Relaxed structures: MgZn3Si2O8

One point defect at a time was put into MgZn3Si2O8: O vacancy (next to 1 Mg, 2 Si and 1 Zn); Si-on-Zn antisite (4-fold site). The perfect cell has 28 atoms. Its lattice was held, and the atoms relaxed.

MgZn3Si2O8 (Imm2), relaxed in HSE06:
{"group": "Imm2", "cell": {"a": 5.626, "b": 5.764, "c": 8.44}, "sites": [["Mg", "2b", 0, 0.5, 0.7344], ["O", "4c", 0.2426, 0.5, 0.1689], ["O", "4c", 0.2447, 0, 0.0811], ["O", "4d", 0, 0.2122, 0.8725], ["O", "4d", 0, 0.2872, 0.3766], ["Si", "4c", 0.2484, 0, 0.8758], ["Zn", "2a", 0, 0, 0.5161], ["Zn", "4d", 0, 0.2491, 0.1248]]}

MgZn3Si2O8 (Imm2), relaxed in r2SCAN+rVV10:
{"group": "Imm2", "cell": {"a": 5.614, "b": 5.734, "c": 8.43}, "sites": [["Mg", "2b", 0, 0.5, 0.7354], ["O", "4c", 0.2433, 0.5, 0.1683], ["O", "4c", 0.2454, 0, 0.0815], ["O", "4d", 0, 0.2134, 0.873], ["O", "4d", 0, 0.2857, 0.3761], ["Si", "4c", 0.2482, 0, 0.8759], ["Zn", "2a", 0, 0, 0.5153], ["Zn", "4d", 0, 0.2491, 0.1248]]}

A neutral O vacancy (next to 1 Mg, 2 Si and 1 Zn) in MgZn3Si2O8 (Imm2), 28-atom cell, relaxed in HSE06:
27
Lattice="-5.6259 0 0 0 -5.7642 0 0 0 8.4402" pbc="T T T"
Zn -2.813 -2.891 0.144
O -4.254 -0.025 0.709
O -1.371 -0.025 0.709
Zn 0 -1.487 0.962
Zn 0 -4.384 1.127
O -4.243 -2.924 1.485
O -1.383 -2.924 1.485
Mg -2.813 -5.753 2.011
O 0 -4.043 3.217
Si -4.28 -2.786 3.211
Si -1.346 -2.786 3.211
O -2.813 -1.732 3.15
O 0 -1.588 3.185
Zn 0 -5.681 4.415
Zn -2.813 -4.531 4.621
O -4.18 -2.883 4.906
O -1.446 -2.883 4.906
Zn -2.813 -1.512 5.391
O -4.151 -5.734 5.654
O -1.475 -5.734 5.654
Mg 0 -2.894 6.213
Si -4.203 -5.711 7.398
Si -1.423 -5.711 7.398
O 0 -4.522 7.398
O -2.813 -1.223 7.424
O 0 -1.206 7.352
O -2.813 -4.541 7.461

A neutral O vacancy (next to 1 Mg, 2 Si and 1 Zn) in MgZn3Si2O8 (Imm2), 28-atom cell, relaxed in PBEsol:
27
Lattice="-5.6374 0 0 0 -5.7537 0 0 0 8.4627" pbc="T T T"
Zn -2.819 -2.877 0.146
O -4.263 -0.033 0.717
O -1.374 -0.033 0.717
Zn 0 -1.495 0.963
Zn 0 -4.386 1.137
O -4.249 -2.931 1.483
O -1.388 -2.931 1.483
Mg -2.819 -5.722 2.027
O 0 -4.054 3.228
Si -4.28 -2.787 3.224
Si -1.357 -2.787 3.224
O -2.819 -1.714 3.156
O 0 -1.58 3.192
Zn 0 -5.681 4.427
Zn -2.819 -4.522 4.607
O -4.183 -2.877 4.928
O -1.455 -2.877 4.928
Zn -2.819 -1.503 5.403
O -4.156 -5.714 5.658
O -1.482 -5.714 5.658
Mg 0 -2.889 6.233
Si -4.213 -5.696 7.42
Si -1.424 -5.696 7.42
O 0 -4.505 7.423
O -2.819 -1.227 7.439
O 0 -1.203 7.367
O -2.819 -4.519 7.483

A neutral O vacancy (next to 1 Mg, 2 Si and 1 Zn) in MgZn3Si2O8 (Imm2), 28-atom cell, relaxed in r2SCAN:
27
Lattice="-5.6276 0 0 0 -5.752 0 0 0 8.4432" pbc="T T T"
Zn -2.814 -2.877 0.142
O -4.255 -0.03 0.712
O -1.372 -0.03 0.712
Zn 0 -1.494 0.959
Zn 0 -4.381 1.134
O -4.241 -2.925 1.485
O -1.387 -2.925 1.485
Mg -2.814 -5.741 2.015
O 0 -4.044 3.22
Si -4.276 -2.783 3.218
Si -1.352 -2.783 3.218
O -2.814 -1.72 3.153
O 0 -1.583 3.185
Zn 0 -5.675 4.415
Zn -2.814 -4.526 4.59
O -4.181 -2.874 4.915
O -1.447 -2.874 4.915
Zn -2.814 -1.507 5.395
O -4.15 -5.715 5.65
O -1.477 -5.715 5.65
Mg 0 -2.888 6.221
Si -4.205 -5.694 7.4
Si -1.423 -5.694 7.4
O 0 -4.507 7.405
O -2.814 -1.221 7.423
O 0 -1.203 7.352
O -2.814 -4.523 7.465

A neutral O vacancy (next to 1 Mg, 2 Si and 1 Zn) in MgZn3Si2O8 (Imm2), 28-atom cell, relaxed in r2SCAN+rVV10:
27
Lattice="-5.614 0 0 0 -5.7338 0 0 0 8.4302" pbc="T T T"
Zn -2.807 -2.864 0.138
O -4.242 -0.031 0.713
O -1.372 -0.031 0.713
Zn 0 -1.492 0.959
Zn 0 -4.369 1.133
O -4.228 -2.918 1.481
O -1.386 -2.918 1.481
Mg -2.807 -5.712 2.018
O -2.807 -1.708 3.15
O 0 -4.037 3.214
Si -4.263 -2.777 3.213
Si -1.351 -2.777 3.213
O 0 -1.577 3.177
Zn 0 -5.662 4.403
Zn -2.807 -4.51 4.59
O -4.172 -2.867 4.91
O -1.442 -2.867 4.91
Zn -2.807 -1.502 5.386
O -4.142 -5.696 5.64
O -1.472 -5.696 5.64
Mg 0 -2.879 6.214
O 0 -1.201 7.341
Si -4.194 -5.675 7.389
Si -1.42 -5.675 7.389
O -2.807 -4.503 7.448
O 0 -4.489 7.397
O -2.807 -1.218 7.41

A neutral Si-on-Zn antisite (4-fold site) in MgZn3Si2O8 (Imm2), 28-atom cell, relaxed in HSE06:
28
Lattice="-5.6259 0 0 0 -5.7642 0 0 0 8.4402" pbc="T T T"
Zn -2.795 -2.877 0.118
O -4.252 -5.759 0.72
O -1.425 -5.759 0.726
Zn -5.602 -4.327 1.113
Zn -5.602 -1.427 1.113
O -4.205 -2.877 1.375
O -1.347 -2.877 1.41
Mg -2.8 -5.759 2.076
O -5.516 -4.034 3.146
Si -4.162 -2.877 3.143
O -5.516 -1.72 3.146
O -2.779 -4.078 3.159
Si -1.338 -2.877 3.173
O -2.779 -1.675 3.159
Si -0.285 -5.759 4.455
O -4.158 -2.877 4.94
O -1.394 -2.877 4.921
Zn -2.846 -4.316 5.237
Zn -2.846 -1.437 5.237
O -4.441 -5.759 5.512
O -1.469 -5.759 5.769
Mg -5.596 -2.877 6.233
Si -4.308 -5.759 7.437
O -2.906 -4.553 7.36
O -0.042 -4.539 7.41
O -2.906 -1.2 7.36
O -0.042 -1.214 7.41
Si -1.469 -5.759 7.494

A neutral Si-on-Zn antisite (4-fold site) in MgZn3Si2O8 (Imm2), 28-atom cell, relaxed in PBEsol:
28
Lattice="-5.6374 0 0 0 -5.7537 0 0 0 8.4627" pbc="T T T"
Zn -2.805 -2.871 0.119
O -4.261 -5.748 0.724
O -1.424 -5.748 0.736
Zn -5.615 -4.318 1.108
Zn -5.615 -1.425 1.108
O -4.217 -2.871 1.378
O -1.35 -2.871 1.41
Mg -2.811 -5.748 2.076
O -2.784 -4.078 3.169
O -5.528 -4.045 3.159
Si -4.165 -2.871 3.158
Si -1.354 -2.871 3.184
O -5.528 -1.698 3.159
O -2.784 -1.665 3.169
Si -0.282 -5.748 4.436
O -1.399 -2.871 4.936
O -4.165 -2.871 4.955
Zn -2.849 -4.313 5.259
Zn -2.849 -1.43 5.259
O -4.435 -5.748 5.53
O -1.476 -5.748 5.776
Mg -5.61 -2.871 6.256
O -2.907 -4.53 7.384
O -0.044 -4.524 7.43
O -2.907 -1.212 7.384
O -0.044 -1.219 7.43
Si -4.317 -5.748 7.45
Si -1.468 -5.748 7.515

A neutral Si-on-Zn antisite (4-fold site) in MgZn3Si2O8 (Imm2), 28-atom cell, relaxed in r2SCAN:
28
Lattice="-5.6276 0 0 0 -5.752 0 0 0 8.4432" pbc="T T T"
Zn -2.799 -2.87 0.115
O -4.25 -5.746 0.727
O -1.426 -5.746 0.728
Zn -5.604 -4.318 1.113
Zn -5.604 -1.423 1.113
O -4.207 -2.87 1.373
O -1.347 -2.87 1.409
Mg -2.795 -5.746 2.084
O -5.512 -4.032 3.15
Si -4.157 -2.87 3.148
O -5.512 -1.709 3.15
O -2.782 -4.07 3.161
Si -1.345 -2.87 3.177
O -2.782 -1.671 3.161
Si -0.296 -5.746 4.437
O -4.156 -2.87 4.947
O -1.393 -2.87 4.925
Zn -2.846 -4.314 5.239
Zn -2.846 -1.427 5.239
O -4.451 -5.746 5.491
O -1.469 -5.746 5.772
Mg -5.596 -2.87 6.242
Si -4.31 -5.746 7.444
O -2.91 -4.537 7.36
O -0.039 -4.526 7.415
O -2.91 -1.203 7.36
O -0.039 -1.215 7.415
Si -1.467 -5.746 7.497

A neutral Si-on-Zn antisite (4-fold site) in MgZn3Si2O8 (Imm2), 28-atom cell, relaxed in r2SCAN+rVV10:
28
Lattice="-5.614 0 0 0 -5.7338 0 0 0 8.4302" pbc="T T T"
Zn -2.792 -2.861 0.113
O -4.235 -5.728 0.731
O -1.423 -5.728 0.727
Zn -5.589 -4.306 1.114
Zn -5.589 -1.417 1.114
O -4.198 -2.861 1.372
O -1.342 -2.861 1.411
Mg -2.782 -5.728 2.088
Si -4.142 -2.861 3.148
O -2.776 -4.057 3.156
O -5.492 -4.028 3.155
Si -1.345 -2.861 3.177
O -5.492 -1.695 3.155
O -2.776 -1.666 3.156
Si -0.311 -5.728 4.399
O -4.144 -2.861 4.944
O -1.388 -2.861 4.921
Zn -2.841 -4.308 5.229
Zn -2.841 -1.415 5.229
O -4.452 -5.728 5.456
O -1.465 -5.728 5.763
Mg -5.58 -2.861 6.235
O -2.907 -4.52 7.347
O -2.907 -1.203 7.347
Si -4.3 -5.728 7.433
O -0.037 -4.509 7.405
O -0.037 -1.214 7.405
Si -1.463 -5.728 7.483
